Monoclinic Nb2TiCN2 from first principles

Nb2TiCN2 was derived from Ta2VCN2 (Pm; itself made from TaN by substitution) by replacing V by Ti, then replacing Ta by Nb.

How was it computed?
The geometry is from r2SCAN (our DFT code, 500 eV cutoff) under symmetry constraints. Values from PBEsol (our DFT code) and the machine-learned potential PET-OMAD-S follow a separate relaxation.

Computing times, on virtual CPUs of a shared Intel Xeon (Granite Rapids) server
Method | k-points | One run
r2SCAN (our DFT code) | 9×13×8 | 2.8 min on 2 CPUs
r2SCAN (VASP) | 9×13×8 | not given
PBEsol (our DFT code) | 9×13×8 | 2 min on 1 CPU
PET-OMAD-S | n/a | under 1 s on 1 CPU
One run is the wall time to compute the 6-atom cell from scratch, at fixed geometry with those k-points, plus any analysis of its bands, orbitals and charges, which differs between methods.

The formation energy's elemental references include diamond-cubic C. The density of states is a broadened average over interpolated bands, and can be 20% or more from the value at the Fermi level itself.

Where are the atoms?
The crystal is monoclinic (Pm). Its primitive cell in POSCAR format:
Nb2TiCN2
1.0
5.1238 0 -0.0011
0 2.8922 0
-2.5628 0 4.5955
C N Ti Nb
1 2 1 2
Direct
0.3965 0 0.9987
0.6041 0 0.6033
0.0074 0 0.3986
0.3347 0.5 0.6657
0.9886 0 0.9991
0.6687 0.5 0.3346

What does the calculation predict?
Formation energy (eV/atom): r2SCAN gives −1.024, PBEsol gives −0.981, PET-OMAD-S gives −1.003
Volume per atom (Å³): r2SCAN gives 11.35, PBEsol gives 11.11, PET-OMAD-S gives 11.11
Bulk modulus (GPa): PET-OMAD-S gives 248
Density of states within 0.4 eV of E_F (states/eV per atom): r2SCAN gives 0.43, PBEsol gives 0.45

It has no band gap in r2SCAN, and the states at the Fermi level are mainly Nb d and Ti d.

What is known of its stability?
At 0 K, PET-OMAD-S finds no imaginary vibration in a supercell of 48 atoms.